Computed properties of Au2GeO2 (C2/c)

This crystal was built from Ag2GeO2 (C2/c; itself made from Cu2PbO2 by substitution) by replacing Ag by Au.

How was it computed?
VASP relaxed the cell in PBEsol, with PBE PAW potentials (O, Ge_d, Au), a 520 eV cutoff, Gaussian smearing of 0.1 eV. That geometry also served for the hybrid HSE06@PBE (GPAW) and LAK (VASP). A copy was also relaxed with the machine-learned potential MACE-MPA-0.

Computing times, on virtual CPUs of a shared server
Method | k-points | One run
PBEsol (VASP) | 6×6×7 | not given
LAK (VASP) | 6×6×7 | not given
HSE06@PBE (GPAW) | 4×4×4 | 9.3 min on 8 CPUs
MACE-MPA-0 | n/a | under 1 s on 1 CPU
One run is the wall time to compute the 10-atom cell from scratch, at fixed geometry with those k-points, plus any analysis of its bands, orbitals and charges, which differs between methods.

Where are the atoms?
Monoclinic, C2/c (No. 15), with a = 8.020 Å, b = 8.954 Å, c = 5.614 Å, β = 129.3°
O 8f (0.323, 0.054, 0.246)
Ge 4e (0, 0.401, 1/4)
Au 4a (0, 0, 0), 4c (1/4, 1/4, 0)

Ge has 4 O at 1.97 to 2.26 Å.

What does the calculation predict?
Property | Method and value
Band gap (eV) | PBEsol gives 0.79, HSE06@PBE gives 1.56, LAK gives 1.24
Formation energy (eV/atom) | PBEsol gives −0.430, MACE-MPA-0 gives −0.500
Volume per atom (Å³) | PBEsol gives 15.60, MACE-MPA-0 gives 16.38
Bulk modulus (GPa) | MACE-MPA-0 gives 56
Harmonic-mean electron mass (m_e) | PBEsol gives 0.738, LAK gives 0.724
Harmonic-mean hole mass (m_e) | PBEsol gives 0.34, LAK gives 0.46
Highest TO phonon at Γ (cm⁻¹) | MACE-MPA-0 gives 407

In PBEsol the gap is indirect; the valence edge is mainly Au d and O p.

What is known of its stability?
At 0 K, local-orbital PBE in the program CP2K finds no imaginary vibration at the zone centre.